Relaxed structures: Sr2AlBiO6

In Sr2AlBiO6, one Al atom in 4 was replaced by Ge or Sn. All runs used one cell of 40 atoms, in which the atoms and the lattice relaxed.

Sr2AlBiO6 (P21/c), relaxed in r2SCAN:
{"group": "P2_1/c", "cell": {"a": 5.637, "b": 5.609, "c": 9.719, "beta": 125.31}, "sites": [["Al", "2d", 0.5, 0, 0.5], ["Bi", "2a", 0, 0, 0], ["O", "4e", 0.2051, 0.5054, 0.7605], ["O", "4e", 0.2681, 0.2187, 0.529], ["O", "4e", 0.3115, 0.7382, 0.5293], ["Sr", "4e", 0.2544, 0.5156, 0.2509]]}

Sr2AlBiO6 (P21/c), relaxed in r2SCAN+D3(BJ)-ATM:
{"group": "P2_1/c", "cell": {"a": 5.625, "b": 5.594, "c": 9.697, "beta": 125.33}, "sites": [["Al", "2d", 0.5, 0, 0.5], ["Bi", "2a", 0, 0, 0], ["O", "4e", 0.2051, 0.5054, 0.7606], ["O", "4e", 0.2679, 0.2183, 0.529], ["O", "4e", 0.3118, 0.738, 0.5292], ["Sr", "4e", 0.2543, 0.5156, 0.2509]]}

Ge substituting for Al in Sr2AlBiO6 (P21/c), 1 in 4, relaxed in r2SCAN:
{"group": "P-1", "cell": {"a": 7.995, "b": 7.996, "c": 9.76, "alpha": 113.89, "beta": 114.1, "gamma": 90.27}, "sites": [["Al", "1d", 0.5, 0, 0], ["Al", "2i", 0.2498, 0.2499, 0.4999], ["Bi", "1a", 0, 0, 0], ["Bi", "1e", 0.5, 0.5, 0], ["Bi", "2i", 0.2496, 0.7495, 0.4997], ["Ge", "1c", 0, 0.5, 0], ["O", "2i", 0.0029, 0.7443, 0.528], ["O", "2i", 0.042, 0.2816, 0.0333], ["O", "2i", 0.081, 0.6452, 0.2352], ["O", "2i", 0.1554, 0.0998, 0.2617], ["O", "2i", 0.2445, 0.0247, 0.528], ["O", "2i", 0.2469, 0.9616, 0.9714], ["O", "2i", 0.2519, 0.5444, 0.0339], ["O", "2i", 0.2546, 0.4739, 0.4692], ["O", "2i", 0.3442, 0.3997, 0.7381], ["O", "2i", 0.409, 0.8566, 0.7609], ["O", "2i", 0.462, 0.2245, 0.9715], ["O", "2i", 0.4956, 0.7538, 0.4701], ["Sr", "2i", 0.1168, 0.62, 0.7489], ["Sr", "2i", 0.1201, 0.1094, 0.7467], ["Sr", "2i", 0.3863, 0.3846, 0.2539], ["Sr", "2i", 0.3885, 0.8854, 0.2524]]}

Ge substituting for Al in Sr2AlBiO6 (P21/c), 1 in 4, relaxed in PBEsol:
{"group": "P-1", "cell": {"a": 7.987, "b": 7.987, "c": 9.756, "alpha": 65.97, "beta": 65.86, "gamma": 89.87}, "sites": [["Al", "1d", 0.5, 0, 0], ["Al", "2i", 0.2501, 0.2498, 0.5001], ["Bi", "1a", 0, 0, 0], ["Bi", "1e", 0.5, 0.5, 0], ["Bi", "2i", 0.25, 0.7492, 0.5007], ["Ge", "1c", 0, 0.5, 0], ["O", "2i", 0.0116, 0.7164, 0.0375], ["O", "2i", 0.0274, 0.2409, 0.4669], ["O", "2i", 0.105, 0.0946, 0.7379], ["O", "2i", 0.1608, 0.6465, 0.7652], ["O", "2i", 0.2058, 0.4712, 0.5349], ["O", "2i", 0.2152, 0.448, 0.039], ["O", "2i", 0.2779, 0.0449, 0.9675], ["O", "2i", 0.2922, 0.0272, 0.468], ["O", "2i", 0.3478, 0.8547, 0.2387], ["O", "2i", 0.3949, 0.405, 0.2624], ["O", "2i", 0.4727, 0.2608, 0.5314], ["O", "2i", 0.4881, 0.7779, 0.9676], ["Sr", "2i", 0.1355, 0.6108, 0.2541], ["Sr", "2i", 0.1408, 0.1114, 0.2524], ["Sr", "2i", 0.3638, 0.3824, 0.7492], ["Sr", "2i", 0.3708, 0.8957, 0.7467]]}

Ge substituting for Al in Sr2AlBiO6 (P21/c), 1 in 4, relaxed in r2SCAN+D3(BJ)-ATM:
{"group": "P-1", "cell": {"a": 7.977, "b": 7.977, "c": 9.735, "alpha": 114.09, "beta": 113.88, "gamma": 90.29}, "sites": [["Al", "1c", 0, 0.5, 0], ["Al", "2i", 0.2499, 0.2498, 0.4999], ["Bi", "1a", 0, 0, 0], ["Bi", "1e", 0.5, 0.5, 0], ["Bi", "2i", 0.2505, 0.7504, 0.5004], ["Ge", "1d", 0.5, 0, 0], ["O", "2i", 0.0248, 0.2448, 0.5281], ["O", "2i", 0.0381, 0.753, 0.0285], ["O", "2i", 0.0997, 0.1556, 0.2618], ["O", "2i", 0.1437, 0.5911, 0.239], ["O", "2i", 0.2243, 0.4622, 0.9714], ["O", "2i", 0.2466, 0.5044, 0.5299], ["O", "2i", 0.2555, 0.9971, 0.472], ["O", "2i", 0.2817, 0.0417, 0.0335], ["O", "2i", 0.3544, 0.9189, 0.7648], ["O", "2i", 0.3997, 0.3439, 0.7381], ["O", "2i", 0.4559, 0.748, 0.9661], ["O", "2i", 0.4737, 0.2543, 0.469], ["Sr", "2i", 0.1096, 0.1203, 0.7466], ["Sr", "2i", 0.1147, 0.6117, 0.7476], ["Sr", "2i", 0.3798, 0.883, 0.2511], ["Sr", "2i", 0.3843, 0.3862, 0.2539]]}

Sn substituting for Al in Sr2AlBiO6 (P21/c), 1 in 4, relaxed in r2SCAN:
{"group": "P-1", "cell": {"a": 8.056, "b": 8.059, "c": 9.838, "alpha": 114.07, "beta": 113.93, "gamma": 90.13}, "sites": [["Al", "1c", 0, 0.5, 0], ["Al", "2i", 0.2484, 0.2483, 0.4994], ["Bi", "1a", 0, 0, 0], ["Bi", "1e", 0.5, 0.5, 0], ["Bi", "2i", 0.2495, 0.7516, 0.4993], ["O", "2i", 0.0271, 0.2478, 0.5316], ["O", "2i", 0.0475, 0.7524, 0.0261], ["O", "2i", 0.0932, 0.1534, 0.2608], ["O", "2i", 0.1406, 0.5934, 0.2378], ["O", "2i", 0.2265, 0.4532, 0.9752], ["O", "2i", 0.2471, 0.504, 0.5277], ["O", "2i", 0.2533, 0.996, 0.4676], ["O", "2i", 0.2754, 0.0603, 0.0422], ["O", "2i", 0.3462, 0.9261, 0.7542], ["O", "2i", 0.4006, 0.3426, 0.7382], ["O", "2i", 0.4382, 0.7339, 0.9579], ["O", "2i", 0.4741, 0.2536, 0.47], ["Sn", "1d", 0.5, 0, 0], ["Sr", "2i", 0.1016, 0.1222, 0.7457], ["Sr", "2i", 0.107, 0.6033, 0.7427], ["Sr", "2i", 0.3804, 0.8823, 0.2549], ["Sr", "2i", 0.3855, 0.3965, 0.2601]]}

Sn substituting for Al in Sr2AlBiO6 (P21/c), 1 in 4, relaxed in PBEsol:
{"group": "P-1", "cell": {"a": 8.048, "b": 8.053, "c": 9.829, "alpha": 114.15, "beta": 113.97, "gamma": 90.05}, "sites": [["Al", "1c", 0, 0.5, 0], ["Al", "2i", 0.2481, 0.2508, 0.4991], ["Bi", "1a", 0, 0, 0], ["Bi", "1e", 0.5, 0.5, 0], ["Bi", "2i", 0.2504, 0.748, 0.5004], ["O", "2i", 0.0293, 0.2919, 0.5355], ["O", "2i", 0.0508, 0.2758, 0.0296], ["O", "2i", 0.0872, 0.1063, 0.2612], ["O", "2i", 0.1432, 0.6475, 0.2379], ["O", "2i", 0.2241, 0.5213, 0.9713], ["O", "2i", 0.2422, 0.0255, 0.5312], ["O", "2i", 0.2579, 0.4693, 0.4641], ["O", "2i", 0.278, 0.9835, 0.0478], ["O", "2i", 0.3458, 0.8192, 0.7551], ["O", "2i", 0.4058, 0.3963, 0.7376], ["O", "2i", 0.4339, 0.2201, 0.9509], ["O", "2i", 0.4713, 0.2075, 0.4658], ["Sn", "1d", 0.5, 0, 0], ["Sr", "2i", 0.0965, 0.6254, 0.746], ["Sr", "2i", 0.1043, 0.1444, 0.743], ["Sr", "2i", 0.3818, 0.3692, 0.2543], ["Sr", "2i", 0.3902, 0.8603, 0.2601]]}

Sn substituting for Al in Sr2AlBiO6 (P21/c), 1 in 4, relaxed in r2SCAN+D3(BJ)-ATM:
{"group": "P-1", "cell": {"a": 8.036, "b": 8.04, "c": 9.811, "alpha": 114.05, "beta": 113.9, "gamma": 90.16}, "sites": [["Al", "1c", 0, 0.5, 0], ["Al", "2i", 0.2484, 0.2482, 0.4993], ["Bi", "1a", 0, 0, 0], ["Bi", "1e", 0.5, 0.5, 0], ["Bi", "2i", 0.2496, 0.7516, 0.4993], ["O", "2i", 0.0271, 0.2482, 0.5315], ["O", "2i", 0.0476, 0.7523, 0.0258], ["O", "2i", 0.0932, 0.1534, 0.2609], ["O", "2i", 0.1406, 0.5937, 0.2378], ["O", "2i", 0.2265, 0.4531, 0.9754], ["O", "2i", 0.2475, 0.504, 0.5278], ["O", "2i", 0.2531, 0.996, 0.4675], ["O", "2i", 0.2755, 0.0607, 0.0423], ["O", "2i", 0.346, 0.9264, 0.7543], ["O", "2i", 0.4003, 0.3422, 0.7381], ["O", "2i", 0.4378, 0.7338, 0.9577], ["O", "2i", 0.4739, 0.2533, 0.4699], ["Sn", "1d", 0.5, 0, 0], ["Sr", "2i", 0.1017, 0.1225, 0.7456], ["Sr", "2i", 0.1069, 0.6035, 0.7425], ["Sr", "2i", 0.3803, 0.8821, 0.2548], ["Sr", "2i", 0.3853, 0.3965, 0.2602]]}

Sn substituting for Al in Sr2AlBiO6 (P21/c), 1 in 4, relaxed in HSE06:
{"group": "P-1", "cell": {"a": 8.034, "b": 8.039, "c": 9.819, "alpha": 114.1, "beta": 113.97, "gamma": 90.07}, "sites": [["Al", "1c", 0, 0.5, 0], ["Al", "2i", 0.2482, 0.2486, 0.4995], ["Bi", "1a", 0, 0, 0], ["Bi", "1e", 0.5, 0.5, 0], ["Bi", "2i", 0.2492, 0.7513, 0.499], ["O", "2i", 0.0262, 0.2482, 0.5318], ["O", "2i", 0.0471, 0.754, 0.0259], ["O", "2i", 0.092, 0.1518, 0.2592], ["O", "2i", 0.1412, 0.5938, 0.2386], ["O", "2i", 0.2277, 0.4534, 0.9749], ["O", "2i", 0.247, 0.5047, 0.5267], ["O", "2i", 0.2533, 0.9955, 0.4687], ["O", "2i", 0.2738, 0.0592, 0.0414], ["O", "2i", 0.346, 0.9236, 0.7534], ["O", "2i", 0.4019, 0.3443, 0.7397], ["O", "2i", 0.4401, 0.734, 0.96], ["O", "2i", 0.4757, 0.2533, 0.4708], ["Sn", "1d", 0.5, 0, 0], ["Sr", "2i", 0.1019, 0.1219, 0.7457], ["Sr", "2i", 0.1075, 0.6036, 0.7433], ["Sr", "2i", 0.3805, 0.8822, 0.2556], ["Sr", "2i", 0.3855, 0.3963, 0.2601]]}
